Relaxed structures: Ba2SbI

Biaxial strain was applied to Ba2SbI in the (001) plane. Positive strain is tensile. The atoms and the rest of the lattice relaxed, so that the only stress is the imposed one.

Ba2SbI (P4/mmm), +0.8% biaxial strain in the (001) plane, relaxed in PBE (VASP):
{"group": "P4/mmm", "cell": {"a": 5.114, "c": 7.007}, "sites": [["Ba", "1a", 0, 0, 0], ["Ba", "1d", 0.5, 0.5, 0.5], ["I", "1b", 0, 0, 0.5], ["Sb", "1c", 0.5, 0.5, 0]]}

Ba2SbI (P4/mmm), +1.6% biaxial strain in the (001) plane, relaxed in PBE (VASP):
{"group": "P4/mmm", "cell": {"a": 5.155, "c": 6.998}, "sites": [["Ba", "1a", 0, 0, 0], ["Ba", "1d", 0.5, 0.5, 0.5], ["I", "1b", 0, 0, 0.5], ["Sb", "1c", 0.5, 0.5, 0]]}

Ba2SbI (P4/mmm), +2.4% biaxial strain in the (001) plane, relaxed in PBE (VASP):
{"group": "P4/mmm", "cell": {"a": 5.195, "c": 6.99}, "sites": [["Ba", "1a", 0, 0, 0], ["Ba", "1d", 0.5, 0.5, 0.5], ["I", "1b", 0, 0, 0.5], ["Sb", "1c", 0.5, 0.5, 0]]}

Ba2SbI (P4/mmm), +2.4% biaxial strain in the (001) plane, other dimensions held, relaxed in PBE (VASP):
{"group": "P4/mmm", "cell": {"a": 5.195, "c": 7.016}, "sites": [["Ba", "1a", 0, 0, 0], ["Ba", "1d", 0.5, 0.5, 0.5], ["I", "1b", 0, 0, 0.5], ["Sb", "1c", 0.5, 0.5, 0]]}
